Relaxed structures: Fe2PdB2

In Fe2PdB2, a fraction x of the Pd atoms was replaced by Pt. Every composition used one cell of 10 atoms with 2 of these sites, and the atoms and the lattice relaxed.

Fe2PdB2 (P4/mbm), spin-polarized, relaxed in r2SCAN (our DFT code):
{"group": "P4/mbm", "cell": {"a": 5.642, "c": 3.055}, "sites": [["B", "4h", 0.1119, 0.3881, 0.5], ["Fe", "4g", 0.1663, 0.6663, 0], ["Pd", "2b", 0, 0, 0.5]]}

Fe2PdB2 (P4/mbm), spin-polarized, relaxed in rMS-RPBEl (VASP):
{"group": "P4/mbm", "cell": {"a": 5.638, "c": 3.026}, "sites": [["B", "4h", 0.1135, 0.3865, 0.5], ["Fe", "4g", 0.1658, 0.6658, 0], ["Pd", "2b", 0, 0, 0.5]]}

Fe2PdB2 (P4/mbm), spin-polarized, relaxed in HSE06 (our DFT code):
{"group": "P4/mbm", "cell": {"a": 5.628, "c": 3.158}, "sites": [["B", "4h", 0.1113, 0.3887, 0.5], ["Fe", "4g", 0.1716, 0.6716, 0], ["Pd", "2b", 0, 0, 0.5]]}

Fe4PdPtB4 (P4/m), spin-polarized, relaxed in PBEsol (our DFT code):
{"group": "P4/m", "cell": {"a": 5.587, "c": 3.018}, "sites": [["B", "4k", 0.1134, 0.3855, 0.5], ["Fe", "4j", 0.1608, 0.6586, 0], ["Pd", "1d", 0.5, 0.5, 0.5], ["Pt", "1b", 0, 0, 0.5]]}

Fe4PdPtB4 (P4/m), spin-polarized, relaxed in rMS-RPBEl (VASP):
{"group": "P4/m", "cell": {"a": 5.609, "c": 3.083}, "sites": [["B", "4k", 0.113, 0.3854, 0.5], ["Fe", "4j", 0.166, 0.6647, 0], ["Pd", "1d", 0.5, 0.5, 0.5], ["Pt", "1b", 0, 0, 0.5]]}

Fe4PdPtB4 (P4/m), spin-polarized, relaxed in HSE06 (our DFT code):
{"group": "P4/m", "cell": {"a": 5.588, "c": 3.266}, "sites": [["B", "4k", 0.1087, 0.3871, 0.5], ["Fe", "4j", 0.1726, 0.6694, 0], ["Pd", "1d", 0.5, 0.5, 0.5], ["Pt", "1b", 0, 0, 0.5]]}

Fe2PtB2 (P4/mbm), spin-polarized, relaxed in r2SCAN (our DFT code):
{"group": "P4/mbm", "cell": {"a": 5.58, "c": 3.214}, "sites": [["B", "4h", 0.1126, 0.3874, 0.5], ["Fe", "4g", 0.1656, 0.6656, 0], ["Pt", "2b", 0, 0, 0.5]]}
